V2Cu (P-3m1)

V2Cu was built from V2Fe (P-3m1) by replacing Fe by Cu.

Method
We optimised the atoms and lattice with plane-wave r2SCAN in VASP, keeping the symmetry. We then ran the hybrid HSE06 (VASP) on the result. For comparison we relaxed it with the machine-learned potential PET-OMat-S.

Computing times, on virtual CPUs of a shared AMD EPYC server
Method | k-points | One run
r2SCAN (VASP) | 10×10×7 | not given
r2SCAN (GPAW) | 10×10×7 | 6 min on 2 CPUs
r2SCAN-L (VASP) | 10×10×7 | not given
MS2 (GPAW) | 10×10×7 | 6.2 min on 2 CPUs
HSE06 (VASP) | 8×8×6 | not given
RPA@PBEsol (VASP) | n/a | not given
PET-OMat-S | n/a | under 1 s on 1 CPU
One run is the wall time to compute the 6-atom cell from scratch, at fixed geometry with those k-points, plus any analysis of its bands, orbitals and charges, which differs between methods. HSE06 (VASP) takes its exact exchange from every second k-point along each axis. The RPA's time for a cell covers about twenty starts of its program, on the primitive cell and several k-meshes, which count as one run.

HSE06 tends to make a metal's bands too wide and its moments too large, so a GGA is often nearer to measurement. The density of states is a broadened average over interpolated bands, and can be 20% or more from the value at the Fermi level itself.

Structure
The crystal is trigonal (P-3m1). Its primitive cell in POSCAR format:
V2Cu
1.0
4.1787 0 0
-2.0894 3.6189 0
0 0 5.076
V Cu
4 2
Direct
0 0 0
0 0 0.5
0.3333 0.6667 0.1585
0.6667 0.3333 0.8415
0.3333 0.6667 0.6587
0.6667 0.3333 0.3413

Properties
Property | r2SCAN | HSE06 | PET-OMat-S
Formation energy (eV/atom) | 0.193 | n/a | 0.179
Volume per atom (Å³) | 12.79 | n/a | 13.03
Density of states at E_F (states/eV per atom) | 1.19 | 0.62 | n/a

It has no band gap in r2SCAN, and the states at the Fermi level are mainly V d. It has none in HSE06 either.

Stability
At 0 K, PET-OMat-S finds almost no stiffness against one strain. In r2SCAN it is unstable against its elements. The RPA's numerical error is about 5 meV per atom in a crystal with a clear gap and 15 in one without (40 in a magnetic metal), or at times three times that, so it doesn't resolve smaller differences. In RPA@PBEsol (VASP), at the r2SCAN geometry and so with some strain energy, this crystal's formation energy from the elements is 0.172 eV/atom.